Relaxed structures: RuSeTe

Films of RuSeTe with (001) faces were cut to different thicknesses. Each has the bulk's composition, and bare surfaces. The in-plane lattice was held at the bulk's, and all atoms relaxed.

RuSeTe (P213), relaxed in HSE06:
{"group": "P2_13", "cell": {"a": 6.171}, "sites": [["Ru", "4a", 0.0065, 0.0065, 0.0065], ["Se", "4a", 0.1203, 0.8797, 0.3797], ["Te", "4a", 0.1229, 0.6229, 0.8771]]}

The (001) surface of RuSeTe (P213), 6.2 Å film, relaxed in HSE06:
12
Lattice="6.1707 0 0 0 6.1707 0 0 0 17.6273" pbc="T T F"
Te 3.89 3.883 6.507
Se 5.426 0.805 6.599
Ru 0.023 2.997 7.365
Ru 3.201 0.016 7.458
Se 2.356 2.325 7.987
Te 0.788 5.401 7.976
Se 3.814 5.41 9.64
Te 5.383 2.315 9.651
Ru 2.97 3.101 10.169
Ru 6.148 6.083 10.262
Se 0.745 3.891 11.029
Te 2.281 0.798 11.121

The (001) surface of RuSeTe (P213), 6.2 Å film, relaxed in PBEsol:
12
Lattice="6.1523 0 0 0 6.1523 0 0 0 17.6273" pbc="T T F"
Te 3.938 3.914 6.488
Se 5.364 0.828 6.609
Ru 0.019 2.976 7.382
Ru 3.221 0.021 7.497
Se 2.318 2.286 7.967
Te 0.824 5.356 7.963
Te 5.329 2.28 9.665
Se 3.834 5.362 9.661
Ru 2.932 3.097 10.131
Ru 6.133 6.052 10.245
Se 0.788 3.904 11.018
Te 2.214 0.838 11.14

The (001) surface of RuSeTe (P213), 6.2 Å film, relaxed in r2SCAN:
12
Lattice="6.2147 0 0 0 6.2147 0 0 0 17.6273" pbc="T T F"
Te 3.95 3.936 6.476
Se 5.437 0.832 6.59
Ru 0.008 3.014 7.376
Ru 3.24 0.006 7.472
Se 2.353 2.322 7.968
Te 0.814 5.426 7.951
Te 5.401 2.319 9.677
Se 3.862 5.43 9.659
Ru 2.975 3.113 10.155
Ru 6.207 6.122 10.252
Se 0.778 3.939 11.038
Te 2.264 0.829 11.151

The (001) surface of RuSeTe (P213), 9.2 Å film, relaxed in HSE06:
18
Lattice="6.1707 0 0 0 6.1707 0 0 0 20.7037" pbc="T T F"
Te 3.869 3.871 6.499
Se 5.416 0.789 6.591
Ru 0.012 2.987 7.342
Ru 3.184 0.001 7.44
Se 2.347 2.32 7.983
Te 0.762 5.391 7.995
Te 5.391 2.319 9.605
Se 3.819 5.415 9.604
Ru 3.037 3.133 10.311
Ru 6.122 6.123 10.392
Te 2.305 0.766 11.098
Se 0.734 3.841 11.099
Se 5.432 0.765 12.721
Te 3.847 3.865 12.709
Ru 0.098 3.084 13.264
Ru 3.097 0.099 13.362
Se 2.331 2.297 14.112
Te 0.784 5.385 14.205

The (001) surface of RuSeTe (P213), 9.2 Å film, relaxed in PBEsol:
18
Lattice="6.1523 0 0 0 6.1523 0 0 0 20.7037" pbc="T T F"
Te 3.904 3.907 6.49
Se 5.356 0.819 6.604
Ru 0.01 2.975 7.349
Ru 3.188 0.014 7.468
Se 2.32 2.3 7.985
Te 0.781 5.358 8.005
Te 5.35 2.291 9.595
Se 3.829 5.377 9.596
Ru 3.016 3.136 10.303
Ru 6.092 6.092 10.401
Te 2.274 0.785 11.109
Se 0.753 3.852 11.107
Se 5.396 0.776 12.719
Te 3.858 3.87 12.698
Ru 0.112 3.062 13.236
Ru 3.086 0.101 13.355
Se 2.28 2.257 14.1
Te 0.827 5.322 14.214

The (001) surface of RuSeTe (P213), 9.2 Å film, relaxed in r2SCAN:
18
Lattice="6.2147 0 0 0 6.2147 0 0 0 20.7037" pbc="T T F"
Te 3.92 3.916 6.463
Se 5.432 0.807 6.568
Ru 6.211 2.999 7.331
Ru 3.216 6.199 7.432
Se 2.351 2.318 7.954
Te 0.78 5.412 7.972
Te 5.417 2.326 9.599
Se 3.86 5.439 9.591
Ru 3.063 3.155 10.315
Ru 6.17 6.167 10.389
Te 2.31 0.782 11.105
Se 0.752 3.883 11.112
Se 5.458 0.79 12.75
Te 3.887 3.91 12.732
Ru 0.109 3.124 13.272
Ru 3.104 0.109 13.372
Se 2.324 2.3 14.135
Te 0.813 5.406 14.241

The (001) surface of RuSeTe (P213), 12.3 Å film, relaxed in HSE06:
24
Lattice="6.1707 0 0 0 6.1707 0 0 0 23.78" pbc="T T F"
Te 3.888 3.878 6.495
Se 5.438 0.796 6.587
Ru 0.031 2.994 7.338
Ru 3.204 0.008 7.435
Se 2.365 2.326 7.977
Te 0.784 5.399 7.991
Te 5.41 2.327 9.602
Se 3.834 5.424 9.6
Ru 3.049 3.137 10.298
Ru 6.137 6.135 10.38
Te 2.329 0.766 11.108
Se 0.746 3.834 11.093
Se 5.425 0.749 12.687
Te 3.842 3.852 12.672
Ru 0.034 3.049 13.4
Ru 3.122 0.052 13.482
Se 2.336 2.339 14.18
Te 0.761 5.412 14.178
Te 5.387 2.314 15.789
Se 3.806 5.412 15.803
Ru 2.966 3.093 16.345
Ru 6.14 6.079 16.442
Se 0.733 3.881 17.193
Te 2.283 0.792 17.285

The (001) surface of RuSeTe (P213), 12.3 Å film, relaxed in PBEsol:
24
Lattice="6.1523 0 0 0 6.1523 0 0 0 23.78" pbc="T T F"
Te 3.93 3.906 6.491
Se 5.389 0.82 6.604
Ru 0.037 2.977 7.35
Ru 3.219 0.015 7.462
Se 2.344 2.298 7.984
Te 0.814 5.361 8.007
Te 5.374 2.296 9.595
Se 3.85 5.385 9.594
Ru 3.031 3.136 10.288
Ru 6.117 6.104 10.39
Te 2.307 0.782 11.132
Se 0.759 3.835 11.113
Te 3.845 3.858 12.648
Se 5.393 0.759 12.667
Ru 0.036 3.028 13.39
Ru 3.122 0.06 13.492
Se 2.302 2.308 14.186
Te 0.778 5.372 14.185
Te 5.339 2.285 15.773
Se 3.808 5.374 15.796
Ru 2.933 3.091 16.318
Ru 6.116 6.054 16.43
Se 0.764 3.896 17.176
Te 2.223 0.829 17.289

The (001) surface of RuSeTe (P213), 12.3 Å film, relaxed in r2SCAN:
24
Lattice="6.2147 0 0 0 6.2147 0 0 0 23.78" pbc="T T F"
Te 3.943 3.926 6.448
Se 5.458 0.818 6.553
Ru 0.019 3.01 7.318
Ru 3.241 6.209 7.415
Se 2.371 2.326 7.937
Te 0.806 5.425 7.956
Te 5.44 2.337 9.585
Se 3.877 5.452 9.575
Ru 3.075 3.16 10.288
Ru 6.189 6.184 10.363
Te 2.34 0.782 11.113
Se 0.76 3.873 11.097
Se 5.455 0.766 12.683
Te 3.875 3.89 12.667
Ru 0.026 3.077 13.417
Ru 3.14 0.053 13.492
Se 2.338 2.345 14.205
Te 0.775 5.444 14.195
Te 5.409 2.317 15.824
Se 3.844 5.434 15.843
Ru 2.973 3.102 16.365
Ru 6.196 6.117 16.462
Se 0.757 3.925 17.227
Te 2.272 0.818 17.332
